Hexagonal Al4N3P from first principles

This crystal was derived from B4N3P (P-6m2; itself made from BN by substitution) by replacing B by Al.

Method
We optimised the atoms and lattice with plane-wave PBE+D3(BJ) in our DFT code, keeping the symmetry. We then ran G0W0@PBE (VASP), r2SCAN+rVV10 (VASP) and the hybrid HSE06 (our DFT code) on the result.

Computing times, on virtual CPUs of a shared Intel Xeon (Granite Rapids) server
Method | k-points | One run
PBE+D3(BJ) (our DFT code) | 14×14×3 | 33 s on 1 CPU
r2SCAN+rVV10 (VASP) | 14×14×3 | not given
HSE06 (our DFT code) | 8×8×2 | 1.9 min on 2 CPUs
G0W0@PBE (VASP) | 6×6×1 | not given
One run is the wall time to compute the 8-atom cell from scratch, at fixed geometry with those k-points, plus any analysis of its bands, orbitals and charges, which differs between methods.

The cell's proportions changed by 63% as it relaxed. A machine-learned potential finds that this structure, once disturbed, distorts and gains at least 820 meV per atom. The G0W0@PBE gap is rough, as its k-mesh is coarse. The formation energy's elemental references include orthorhombic P.

Properties
Property | Method and value
Band gap (eV) | PBE+D3(BJ) gives 0.29, G0W0@PBE gives 0.78, r2SCAN+rVV10 gives 0.71, HSE06 gives 1.19
Formation energy (eV/atom) | PBE+D3(BJ) gives −0.257
Volume per atom (Å³) | PBE+D3(BJ) gives 13.28
Harmonic-mean electron mass (m_e) | r2SCAN+rVV10 gives 0.128
Harmonic-mean hole mass (m_e) | r2SCAN+rVV10 gives 0.20
Highest TO phonon at Γ (cm⁻¹) | PBE+D3(BJ) gives 865

The PBE+D3(BJ) gap is so narrow that the bands may be crossed or inverted.

Stability
At 0 K, PBE+D3(BJ) finds it unstable against strain.

Structure
The crystal is hexagonal (P-6m2). Its primitive cell in POSCAR format:
Al4N3P
1.0
3.4558 0 0
-1.7279 2.9928 0
0 0 10.2692
Al N P
4 3 1
Direct
0.6667 0.3333 0
0 0 0.212
0.6667 0.3333 0.5
0 0 0.788
0 0 0
0.3333 0.6667 0.2181
0.3333 0.6667 0.7819
0 0 0.5